Relaxed structures: HfZrTi2O8

In HfZrTi2O8, every Ti atom was replaced by Ge or Nb. Each began in the structure of HfZrTi2O8, and the atoms and the lattice relaxed within its symmetry.

HfZrGe2O8 (Cm), relaxed in PBE (VASP):
{"group": "Cm", "cell": {"a": 10.97, "b": 3.855, "c": 7.711, "beta": 110.58}, "sites": [["Ge", "2a", 0.2489, 0, 0.8744], ["Ge", "2a", 0.2511, 0, 0.3756], ["Hf", "2a", 0.0007, 0, 0.4999], ["O", "2a", 0.0632, 0, 0.7808], ["O", "2a", 0.0646, 0, 0.2831], ["O", "2a", 0.2109, 0, 0.6052], ["O", "2a", 0.2116, 0, 0.1061], ["O", "2a", 0.2868, 0.5, 0.8935], ["O", "2a", 0.2907, 0.5, 0.3953], ["O", "2a", 0.4342, 0, 0.9674], ["O", "2a", 0.4379, 0, 0.4686], ["Zr", "2a", 0.4993, 0.5, 0.0001]]}

HfZrGe2O8 (Cm), held on the lattice of HfZrTi2O8, relaxed in PBE (VASP):
{"group": "Cm", "cell": {"a": 10.869, "b": 3.918, "c": 7.91, "beta": 110.91}, "sites": [["Ge", "2a", 0.2493, 0.5, 0.6252], ["Ge", "2a", 0.2515, 0.5, 0.1269], ["Hf", "2a", 0.4986, 0.5, 0.4985], ["O", "2a", 0.0607, 0.5, 0.5302], ["O", "2a", 0.0643, 0.5, 0.0315], ["O", "2a", 0.21, 0, 0.6061], ["O", "2a", 0.2138, 0, 0.1077], ["O", "2a", 0.2879, 0.5, 0.8943], ["O", "2a", 0.2885, 0.5, 0.3948], ["O", "2a", 0.437, 0.5, 0.7168], ["O", "2a", 0.4386, 0.5, 0.2197], ["Zr", "2a", 0.4998, 0.5, 0.9983]]}
